Relaxed structures: Zr4CN3

In Zr4CN3, one C atom in 4 was replaced by B, S or Ge. All runs used one cell of 32 atoms, in which the atoms and the lattice relaxed.

Zr4CN3 (P4/mmm), relaxed in r2SCAN (our DFT code):
{"group": "P4/mmm", "cell": {"a": 3.264, "c": 9.245}, "sites": [["C", "1a", 0, 0, 0], ["N", "1b", 0, 0, 0.5], ["N", "2h", 0.5, 0.5, 0.2525], ["Zr", "1c", 0.5, 0.5, 0], ["Zr", "1d", 0.5, 0.5, 0.5], ["Zr", "2g", 0, 0, 0.2474]]}

Zr4CN3 (P4/mmm), relaxed in SOGGA11 (VASP):
{"group": "P4/mmm", "cell": {"a": 3.248, "c": 9.201}, "sites": [["C", "1a", 0, 0, 0], ["N", "1b", 0, 0, 0.5], ["N", "2h", 0.5, 0.5, 0.2519], ["Zr", "1c", 0.5, 0.5, 0], ["Zr", "1d", 0.5, 0.5, 0.5], ["Zr", "2g", 0, 0, 0.2495]]}

Zr4CN3 (P4/mmm), relaxed in r2SCAN+D3(BJ) (our DFT code):
{"group": "P4/mmm", "cell": {"a": 3.253, "c": 9.213}, "sites": [["C", "1a", 0, 0, 0], ["N", "1b", 0, 0, 0.5], ["N", "2h", 0.5, 0.5, 0.2525], ["Zr", "1c", 0.5, 0.5, 0], ["Zr", "1d", 0.5, 0.5, 0.5], ["Zr", "2g", 0, 0, 0.2475]]}

Zr4CN3 (P4/mmm), relaxed in HSE06 (our DFT code):
{"group": "P4/mmm", "cell": {"a": 3.247, "c": 9.2}, "sites": [["C", "1a", 0, 0, 0], ["N", "1b", 0, 0, 0.5], ["N", "2h", 0.5, 0.5, 0.2524], ["Zr", "1c", 0.5, 0.5, 0], ["Zr", "1d", 0.5, 0.5, 0.5], ["Zr", "2g", 0, 0, 0.2476]]}

Zr4CN3 (P4/mmm), relaxed in HISS (our DFT code):
{"group": "P4/mmm", "cell": {"a": 3.242, "c": 9.187}, "sites": [["C", "1a", 0, 0, 0], ["N", "1b", 0, 0, 0.5], ["N", "2h", 0.5, 0.5, 0.2528], ["Zr", "1c", 0.5, 0.5, 0], ["Zr", "1d", 0.5, 0.5, 0.5], ["Zr", "2g", 0, 0, 0.2471]]}

B substituting for C in Zr4CN3 (P4/mmm), 1 in 4, relaxed in r2SCAN (our DFT code):
{"group": "I4/mmm", "cell": {"a": 6.542, "c": 18.548}, "sites": [["B", "2a", 0, 0, 0], ["C", "2b", 0, 0, 0.5], ["C", "4c", 0, 0.5, 0], ["N", "4d", 0, 0.5, 0.25], ["N", "4e", 0, 0, 0.2508], ["N", "16m", 0.249, 0.249, 0.3728], ["Zr", "4e", 0, 0, 0.1251], ["Zr", "4e", 0, 0, 0.3763], ["Zr", "8f", 0.25, 0.25, 0.25], ["Zr", "8g", 0, 0.5, 0.123], ["Zr", "8h", 0.2486, 0.2486, 0.5]]}

B substituting for C in Zr4CN3 (P4/mmm), 1 in 4, relaxed in PBEsol (our DFT code):
{"group": "I4/mmm", "cell": {"a": 6.489, "c": 18.406}, "sites": [["B", "2a", 0, 0, 0], ["C", "2b", 0, 0, 0.5], ["C", "4c", 0, 0.5, 0], ["N", "4d", 0, 0.5, 0.25], ["N", "4e", 0, 0, 0.2508], ["N", "16m", 0.2492, 0.2492, 0.3734], ["Zr", "4e", 0, 0, 0.126], ["Zr", "4e", 0, 0, 0.3756], ["Zr", "8f", 0.25, 0.25, 0.25], ["Zr", "8g", 0, 0.5, 0.1235], ["Zr", "8h", 0.2481, 0.2481, 0.5]]}

B substituting for C in Zr4CN3 (P4/mmm), 1 in 4, relaxed in SOGGA11 (VASP):
{"group": "I4/mmm", "cell": {"a": 6.51, "c": 18.457}, "sites": [["B", "2a", 0, 0, 0], ["C", "2b", 0, 0, 0.5], ["C", "4c", 0, 0.5, 0], ["N", "4d", 0, 0.5, 0.25], ["N", "4e", 0, 0, 0.2508], ["N", "16m", 0.2492, 0.2492, 0.3734], ["Zr", "4e", 0, 0, 0.1265], ["Zr", "4e", 0, 0, 0.3749], ["Zr", "8f", 0.25, 0.25, 0.25], ["Zr", "8g", 0, 0.5, 0.1242], ["Zr", "8h", 0.2479, 0.2479, 0.5]]}

B substituting for C in Zr4CN3 (P4/mmm), 1 in 4, relaxed in r2SCAN+D3(BJ) (our DFT code):
{"group": "I4/mmm", "cell": {"a": 6.519, "c": 18.48}, "sites": [["B", "2a", 0, 0, 0], ["C", "2b", 0, 0, 0.5], ["C", "4c", 0, 0.5, 0], ["N", "4d", 0, 0.5, 0.25], ["N", "4e", 0, 0, 0.2508], ["N", "16m", 0.249, 0.249, 0.3729], ["Zr", "4e", 0, 0, 0.1252], ["Zr", "4e", 0, 0, 0.3762], ["Zr", "8f", 0.25, 0.25, 0.25], ["Zr", "8g", 0, 0.5, 0.123], ["Zr", "8h", 0.2486, 0.2486, 0.5]]}

B substituting for C in Zr4CN3 (P4/mmm), 1 in 4, relaxed in HSE06 (our DFT code):
{"group": "I4/mmm", "cell": {"a": 6.51, "c": 18.452}, "sites": [["B", "2a", 0, 0, 0], ["C", "2b", 0, 0, 0.5], ["C", "4c", 0, 0.5, 0], ["N", "4d", 0, 0.5, 0.25], ["N", "4e", 0, 0, 0.2509], ["N", "16m", 0.2489, 0.2489, 0.3729], ["Zr", "4e", 0, 0, 0.1252], ["Zr", "4e", 0, 0, 0.3763], ["Zr", "8f", 0.25, 0.25, 0.25], ["Zr", "8g", 0, 0.5, 0.1231], ["Zr", "8h", 0.2486, 0.2486, 0.5]]}

S substituting for C in Zr4CN3 (P4/mmm), 1 in 4, relaxed in r2SCAN (our DFT code):
{"group": "I4/mmm", "cell": {"a": 6.583, "c": 18.64}, "sites": [["C", "2b", 0, 0, 0.5], ["C", "4c", 0, 0.5, 0], ["N", "4d", 0, 0.5, 0.25], ["N", "4e", 0, 0, 0.2524], ["N", "16m", 0.2498, 0.2498, 0.1266], ["S", "2a", 0, 0, 0], ["Zr", "4e", 0, 0, 0.1352], ["Zr", "4e", 0, 0, 0.3726], ["Zr", "8f", 0.25, 0.25, 0.25], ["Zr", "8g", 0, 0.5, 0.1224], ["Zr", "8h", 0.2362, 0.2362, 0.5]]}

S substituting for C in Zr4CN3 (P4/mmm), 1 in 4, relaxed in PBEsol (our DFT code):
{"group": "I4/mmm", "cell": {"a": 6.53, "c": 18.489}, "sites": [["C", "2b", 0, 0, 0.5], ["C", "4c", 0, 0.5, 0], ["N", "4d", 0, 0.5, 0.25], ["N", "4e", 0, 0, 0.2523], ["N", "16m", 0.2499, 0.2499, 0.1263], ["S", "2a", 0, 0, 0], ["Zr", "4e", 0, 0, 0.1346], ["Zr", "4e", 0, 0, 0.373], ["Zr", "8f", 0.25, 0.25, 0.25], ["Zr", "8g", 0, 0.5, 0.1234], ["Zr", "8h", 0.2372, 0.2372, 0.5]]}

S substituting for C in Zr4CN3 (P4/mmm), 1 in 4, relaxed in SOGGA11 (VASP):
{"group": "I4/mmm", "cell": {"a": 6.547, "c": 18.54}, "sites": [["C", "2b", 0, 0, 0.5], ["C", "4c", 0, 0.5, 0], ["N", "4d", 0, 0.5, 0.25], ["N", "4e", 0, 0, 0.2517], ["N", "16m", 0.2496, 0.2496, 0.3734], ["S", "2a", 0, 0, 0], ["Zr", "4e", 0, 0, 0.1345], ["Zr", "4e", 0, 0, 0.3718], ["Zr", "8f", 0.25, 0.25, 0.25], ["Zr", "8g", 0, 0.5, 0.1239], ["Zr", "8h", 0.2374, 0.2374, 0.5]]}

S substituting for C in Zr4CN3 (P4/mmm), 1 in 4, relaxed in r2SCAN+D3(BJ) (our DFT code):
{"group": "I4/mmm", "cell": {"a": 6.559, "c": 18.571}, "sites": [["C", "2b", 0, 0, 0.5], ["C", "4c", 0, 0.5, 0], ["N", "4d", 0, 0.5, 0.25], ["N", "4e", 0, 0, 0.2524], ["N", "16m", 0.2498, 0.2498, 0.1266], ["S", "2a", 0, 0, 0], ["Zr", "4e", 0, 0, 0.1351], ["Zr", "4e", 0, 0, 0.3728], ["Zr", "8f", 0.25, 0.25, 0.25], ["Zr", "8g", 0, 0.5, 0.1226], ["Zr", "8h", 0.2365, 0.2365, 0.5]]}

S substituting for C in Zr4CN3 (P4/mmm), 1 in 4, relaxed in HSE06 (our DFT code):
{"group": "I4/mmm", "cell": {"a": 6.548, "c": 18.549}, "sites": [["C", "2b", 0, 0, 0.5], ["C", "4c", 0, 0.5, 0], ["N", "4d", 0, 0.5, 0.25], ["N", "4e", 0, 0, 0.2524], ["N", "16m", 0.2497, 0.2497, 0.1266], ["S", "2a", 0, 0, 0], ["Zr", "4e", 0, 0, 0.1354], ["Zr", "4e", 0, 0, 0.3723], ["Zr", "8f", 0.25, 0.25, 0.25], ["Zr", "8g", 0, 0.5, 0.1222], ["Zr", "8h", 0.2363, 0.2363, 0.5]]}

Ge substituting for C in Zr4CN3 (P4/mmm), 1 in 4, relaxed in r2SCAN (our DFT code):
{"group": "I4/mmm", "cell": {"a": 6.603, "c": 18.722}, "sites": [["C", "2b", 0, 0, 0.5], ["C", "4c", 0, 0.5, 0], ["Ge", "2a", 0, 0, 0], ["N", "4d", 0, 0.5, 0.25], ["N", "4e", 0, 0, 0.2532], ["N", "16m", 0.2481, 0.2481, 0.3724], ["Zr", "4e", 0, 0, 0.1347], ["Zr", "4e", 0, 0, 0.373], ["Zr", "8f", 0.25, 0.25, 0.25], ["Zr", "8g", 0, 0.5, 0.1227], ["Zr", "8h", 0.2366, 0.2366, 0.5]]}

Ge substituting for C in Zr4CN3 (P4/mmm), 1 in 4, relaxed in PBEsol (our DFT code):
{"group": "I4/mmm", "cell": {"a": 6.55, "c": 18.573}, "sites": [["C", "2b", 0, 0, 0.5], ["C", "4c", 0, 0.5, 0], ["Ge", "2a", 0, 0, 0], ["N", "4d", 0, 0.5, 0.25], ["N", "4e", 0, 0, 0.2532], ["N", "16m", 0.2484, 0.2484, 0.3729], ["Zr", "4e", 0, 0, 0.135], ["Zr", "4e", 0, 0, 0.3729], ["Zr", "8f", 0.25, 0.25, 0.25], ["Zr", "8g", 0, 0.5, 0.1234], ["Zr", "8h", 0.2364, 0.2364, 0.5]]}

Ge substituting for C in Zr4CN3 (P4/mmm), 1 in 4, relaxed in SOGGA11 (VASP):
{"group": "I4/mmm", "cell": {"a": 6.574, "c": 18.642}, "sites": [["C", "2b", 0, 0, 0.5], ["C", "4c", 0, 0.5, 0], ["Ge", "2a", 0, 0, 0], ["N", "4d", 0, 0.5, 0.25], ["N", "4e", 0, 0, 0.2528], ["N", "16m", 0.2481, 0.2481, 0.3726], ["Zr", "4e", 0, 0, 0.1353], ["Zr", "4e", 0, 0, 0.3718], ["Zr", "8f", 0.25, 0.25, 0.25], ["Zr", "8g", 0, 0.5, 0.1242], ["Zr", "8h", 0.2362, 0.2362, 0.5]]}

Ge substituting for C in Zr4CN3 (P4/mmm), 1 in 4, relaxed in r2SCAN+D3(BJ) (our DFT code):
{"group": "I4/mmm", "cell": {"a": 6.58, "c": 18.652}, "sites": [["C", "2b", 0, 0, 0.5], ["C", "4c", 0, 0.5, 0], ["Ge", "2a", 0, 0, 0], ["N", "4d", 0, 0.5, 0.25], ["N", "4e", 0, 0, 0.2532], ["N", "16m", 0.2481, 0.2481, 0.3725], ["Zr", "4e", 0, 0, 0.1346], ["Zr", "4e", 0, 0, 0.3731], ["Zr", "8f", 0.25, 0.25, 0.25], ["Zr", "8g", 0, 0.5, 0.1228], ["Zr", "8h", 0.2367, 0.2367, 0.5]]}

Ge substituting for C in Zr4CN3 (P4/mmm), 1 in 4, relaxed in HSE06 (our DFT code):
{"group": "I4/mmm", "cell": {"a": 6.569, "c": 18.635}, "sites": [["C", "2b", 0, 0, 0.5], ["C", "4c", 0, 0.5, 0], ["Ge", "2a", 0, 0, 0], ["N", "4d", 0, 0.5, 0.25], ["N", "4e", 0, 0, 0.2532], ["N", "16m", 0.248, 0.248, 0.3725], ["Zr", "4e", 0, 0, 0.1349], ["Zr", "4e", 0, 0, 0.3728], ["Zr", "8f", 0.25, 0.25, 0.25], ["Zr", "8g", 0, 0.5, 0.1227], ["Zr", "8h", 0.2365, 0.2365, 0.5]]}

Ge substituting for C in Zr4CN3 (P4/mmm), 1 in 4, relaxed in HISS (our DFT code):
{"group": "I4/mmm", "cell": {"a": 6.559, "c": 18.602}, "sites": [["C", "2b", 0, 0, 0.5], ["C", "4c", 0, 0.5, 0], ["Ge", "2a", 0, 0, 0], ["N", "4d", 0, 0.5, 0.25], ["N", "4e", 0, 0, 0.2531], ["N", "16m", 0.2479, 0.2479, 0.3723], ["Zr", "4e", 0, 0, 0.1345], ["Zr", "4e", 0, 0, 0.3731], ["Zr", "8f", 0.25, 0.25, 0.25], ["Zr", "8g", 0, 0.5, 0.1226], ["Zr", "8h", 0.2367, 0.2367, 0.5]]}
